Relaxed structures: YbCuSb

One point defect at a time was put into YbCuSb: Cu vacancy; Yb vacancy. The perfect cell has 24 atoms. Its lattice was held, and the atoms relaxed.

YbCuSb (P63/mmc), relaxed in r2SCAN:
{"group": "P6_3/mmc", "cell": {"a": 4.425, "c": 7.894}, "sites": [["Cu", "2c", "1/3", "2/3", 0.25], ["Sb", "2d", "1/3", "2/3", 0.75], ["Yb", "2a", 0, 0, 0]]}

YbCuSb (P63/mmc), relaxed in PBEsol:
{"group": "P6_3/mmc", "cell": {"a": 4.408, "c": 7.573}, "sites": [["Cu", "2c", "1/3", "2/3", 0.25], ["Sb", "2d", "1/3", "2/3", 0.75], ["Yb", "2a", 0, 0, 0]]}

A neutral Cu vacancy in YbCuSb (P63/mmc), 24-atom cell, relaxed in r2SCAN:
{"group": "Fmm2", "cell": {"a": 8.849, "b": 15.787, "c": 15.327}, "sites": [["Cu", "4a", 0, 0, 0.2107], ["Cu", "8b", 0.25, 0.25, 0.2917], ["Cu", "8c", 0, 0.2491, 0.5417], ["Cu", "8d", 0.2468, 0, 0.4571], ["Sb", "4a", 0, 0, 0.0416], ["Sb", "4a", 0, 0, 0.5465], ["Sb", "8b", 0.25, 0.25, 0.4584], ["Sb", "8c", 0, 0.248, "5/24"], ["Sb", "8d", 0.2421, 0, 0.7892], ["Yb", "8c", 0, 0.1207, 0.3752], ["Yb", "8c", 0, 0.1242, 0.8736], ["Yb", "16e", 0.2475, 0.1235, 0.6256]]}

A neutral Cu vacancy in YbCuSb (P63/mmc), 24-atom cell, relaxed in PBEsol:
{"group": "Fmm2", "cell": {"a": 8.816, "b": 15.145, "c": 15.269}, "sites": [["Cu", "4a", 0, 0, 0.5393], ["Cu", "8b", 0.25, 0.25, 0.4584], ["Cu", "8c", 0, 0.244, 0.2081], ["Cu", "8d", 0.2467, 0, 0.293], ["Sb", "4a", 0, 0, 0.2024], ["Sb", "4a", 0, 0, 0.7086], ["Sb", "8b", 0.25, 0.25, 0.2916], ["Sb", "8c", 0, 0.2475, 0.5416], ["Sb", "8d", 0.2402, 0, 0.9613], ["Yb", "8c", 0, 0.1206, 0.3752], ["Yb", "8c", 0, 0.1251, 0.8754], ["Yb", "16e", 0.2495, 0.124, 0.1247]]}

A neutral Yb vacancy in YbCuSb (P63/mmc), 24-atom cell, relaxed in r2SCAN:
{"group": "C2/m", "cell": {"a": 15.327, "b": 8.849, "c": 11.002, "beta": 134.15}, "sites": [["Cu", "4i", 0.03, 0.5, 0.7262], ["Cu", "4i", 0.046, 0, 0.7599], ["Cu", "8j", 0.2061, 0.2496, 0.246], ["Sb", "4i", 0.2083, 0, 0.7496], ["Sb", "4i", 0.2118, 0.5, 0.7567], ["Sb", "8j", 0.041, 0.2508, 0.2487], ["Yb", "2b", 0, 0.5, 0], ["Yb", "4e", 0.25, 0.25, 0], ["Yb", "4h", 0, 0.2503, 0.5], ["Yb", "4i", 0.2461, 0, 0.4916]]}

A neutral Yb vacancy in YbCuSb (P63/mmc), 24-atom cell, relaxed in PBEsol:
{"group": "C2/m", "cell": {"a": 15.145, "b": 8.816, "c": 10.753, "beta": 134.77}, "sites": [["Cu", "4i", 0.037, 0.5, 0.3411], ["Cu", "4i", 0.0733, 0, 0.3175], ["Cu", "8j", 0.2136, 0.2545, 0.1674], ["Sb", "4i", 0.2039, 0, 0.657], ["Sb", "4i", 0.228, 0.5, 0.677], ["Sb", "8j", 0.0427, 0.2519, 0.8329], ["Yb", "2b", 0, 0.5, 0], ["Yb", "4f", 0.25, 0.25, 0.5], ["Yb", "4h", 0, 0.2508, 0.5], ["Yb", "4i", 0.2436, 0, 0.9968]]}
